Relaxed structures: TaVO4

Films of TaVO4 with (010) faces were cut to different thicknesses. Each has the bulk's composition, and bare surfaces. Indices refer to the conventional cell of the ordered crystal (Cmmm). On the tetragonal axes of the simpler crystal in which V and Ta aren't told apart, (010) is of the type {110}. The in-plane lattice was held at the bulk's, and all atoms relaxed.

The (010) surface of TaVO4 (Cmmm), 6.7 Å film, spin-polarized, relaxed in PBE (VASP):
12
Lattice="3.0358 0 0 0 6.6172 0 0 0 19.0088" pbc="T T F"
O 0 3.309 6.427
Ta 1.518 3.309 7.61
O 1.518 1.284 7.755
O 1.518 5.333 7.755
V 0 0 8.062
O 0 3.309 9.049
O 0 0 9.96
V 0 3.309 10.946
O 1.518 2.024 11.253
O 1.518 4.593 11.253
Ta 1.518 0 11.399
O 0 0 12.582

The (010) surface of TaVO4 (Cmmm), 10.1 Å film, spin-polarized, relaxed in PBE (VASP):
18
Lattice="3.0358 0 0 0 6.6172 0 0 0 22.38" pbc="T T F"
O 0 3.309 6.535
O 1.518 1.27 7.707
Ta 1.518 3.309 7.729
O 1.518 5.347 7.707
V 0 0 7.93
O 0 3.309 9.141
O 0 0 9.843
Ta 1.518 0 11.19
O 1.518 1.989 11.19
V 0 3.309 11.19
O 1.518 4.629 11.19
O 0 0 12.537
O 0 3.309 13.239
V 0 0 14.45
O 1.518 1.27 14.673
Ta 1.518 3.309 14.651
O 1.518 5.347 14.673
O 0 3.309 15.845

The (010) surface of TaVO4 (Cmmm), 13.5 Å film, spin-polarized, relaxed in PBE (VASP):
24
Lattice="3.0358 0 0 0 6.6172 0 0 0 25.7513" pbc="T T F"
O 0 3.309 6.475
O 1.518 1.273 7.727
Ta 1.518 3.309 7.667
O 1.518 5.344 7.727
V 0 0 7.987
O 0 3.309 9.082
O 0 0 9.902
V 0 3.309 11.067
O 1.518 1.992 11.161
O 1.518 4.626 11.161
Ta 1.518 0 11.273
O 0 0 12.562
O 0 3.309 13.19
Ta 1.518 3.309 14.478
O 1.518 1.317 14.59
O 1.518 5.3 14.59
V 0 0 14.685
O 0 3.309 15.85
O 0 0 16.669
V 0 3.309 17.764
O 1.518 2.036 18.024
O 1.518 4.581 18.024
Ta 1.518 0 18.084
O 0 0 19.276
